Relaxed structures: Ga2O3

A uniaxial stress strained Ga2O3 along [0001]. Positive strain is tensile. The atoms and the rest of the lattice relaxed, so that the only stress is the imposed one.

Ga2O3 (R-3c), -2% uniaxial strain along [0001], relaxed in PBEsol (VASP):
{"group": "R-3c", "cell": {"a": 5.03, "c": 13.19}, "sites": [["Ga", "12c", 0, 0, 0.1431], ["O", "18e", 0, 0.3025, 0.75]]}

Ga2O3 (R-3c), -1% uniaxial strain along [0001], relaxed in PBEsol (VASP):
{"group": "R-3c", "cell": {"a": 5.018, "c": 13.324}, "sites": [["Ga", "12c", 0, 0, 0.1436], ["O", "18e", 0, 0.3027, 0.25]]}

Ga2O3 (R-3c), +1% uniaxial strain along [0001], relaxed in PBEsol (VASP):
{"group": "R-3c", "cell": {"a": 4.994, "c": 13.593}, "sites": [["Ga", "12c", 0, 0, 0.1446], ["O", "18e", 0, 0.303, 0.25]]}

Ga2O3 (R-3c), +2% uniaxial strain along [0001], relaxed in PBEsol (VASP):
{"group": "R-3c", "cell": {"a": 4.983, "c": 13.728}, "sites": [["Ga", "12c", 0, 0, 0.145], ["O", "18e", 0, 0.3032, 0.75]]}

Ga2O3 (R-3c), +2% uniaxial strain along [0001], other dimensions held, relaxed in PBEsol (VASP):
{"group": "R-3c", "cell": {"a": 5.006, "c": 13.728}, "sites": [["Ga", "12c", 0, 0, 0.1449], ["O", "18e", 0, 0.3031, 0.75]]}
